Relaxed structures: Zr4N

In Zr4N, every Zr atom was replaced by Ti or Hf. Each began in the structure of Zr4N, and the atoms and the lattice relaxed within its symmetry.

Zr4N (Pm-3m), relaxed in SCAN (VASP):
{"group": "Pm-3m", "cell": {"a": 4.553}, "sites": [["N", "1b", 0.5, 0.5, 0.5], ["Zr", "1a", 0, 0, 0], ["Zr", "3c", 0, 0.5, 0.5]]}

Zr4N (Pm-3m), relaxed in TM (VASP):
{"group": "Pm-3m", "cell": {"a": 4.544}, "sites": [["N", "1b", 0.5, 0.5, 0.5], ["Zr", "1a", 0, 0, 0], ["Zr", "3c", 0, 0.5, 0.5]]}

Ti4N (Pm-3m), relaxed in WC (Quantum ESPRESSO):
{"group": "Pm-3m", "cell": {"a": 4.126}, "sites": [["N", "1b", 0.5, 0.5, 0.5], ["Ti", "1a", 0, 0, 0], ["Ti", "3c", 0, 0.5, 0.5]]}

Ti4N (Pm-3m), relaxed in SCAN (VASP):
{"group": "Pm-3m", "cell": {"a": 4.157}, "sites": [["N", "1b", 0.5, 0.5, 0.5], ["Ti", "1a", 0, 0, 0], ["Ti", "3c", 0, 0.5, 0.5]]}

Ti4N (Pm-3m), relaxed in TM (VASP):
{"group": "Pm-3m", "cell": {"a": 4.159}, "sites": [["N", "1b", 0.5, 0.5, 0.5], ["Ti", "1a", 0, 0, 0], ["Ti", "3c", 0, 0.5, 0.5]]}

Hf4N (Pm-3m), relaxed in r2SCAN (our DFT code):
{"group": "Pm-3m", "cell": {"a": 4.498}, "sites": [["Hf", "1a", 0, 0, 0], ["Hf", "3c", 0, 0.5, 0.5], ["N", "1b", 0.5, 0.5, 0.5]]}

Hf4N (Pm-3m), relaxed in WC (Quantum ESPRESSO):
{"group": "Pm-3m", "cell": {"a": 4.466}, "sites": [["Hf", "1a", 0, 0, 0], ["Hf", "3c", 0, 0.5, 0.5], ["N", "1b", 0.5, 0.5, 0.5]]}

Hf4N (Pm-3m), relaxed in SCAN (VASP):
{"group": "Pm-3m", "cell": {"a": 4.452}, "sites": [["Hf", "1a", 0, 0, 0], ["Hf", "3c", 0, 0.5, 0.5], ["N", "1b", 0.5, 0.5, 0.5]]}

Hf4N (Pm-3m), relaxed in TM (VASP):
{"group": "Pm-3m", "cell": {"a": 4.471}, "sites": [["Hf", "1a", 0, 0, 0], ["Hf", "3c", 0, 0.5, 0.5], ["N", "1b", 0.5, 0.5, 0.5]]}

Ti4N (Pm-3m), held on the lattice of Zr4N, spin-polarized, relaxed in WC (Quantum ESPRESSO):
{"group": "Pm-3m", "cell": {"a": 4.518}, "sites": [["N", "1b", 0.5, 0.5, 0.5], ["Ti", "1a", 0, 0, 0], ["Ti", "3c", 0, 0.5, 0.5]]}

Ti4N (Pm-3m), held on the lattice of Zr4N, spin-polarized, relaxed in SCAN (VASP):
{"group": "Pm-3m", "cell": {"a": 4.553}, "sites": [["N", "1b", 0.5, 0.5, 0.5], ["Ti", "1a", 0, 0, 0], ["Ti", "3c", 0, 0.5, 0.5]]}

Ti4N (Pm-3m), held on the lattice of Zr4N, spin-polarized, relaxed in TM (VASP):
{"group": "Pm-3m", "cell": {"a": 4.544}, "sites": [["N", "1b", 0.5, 0.5, 0.5], ["Ti", "1a", 0, 0, 0], ["Ti", "3c", 0, 0.5, 0.5]]}
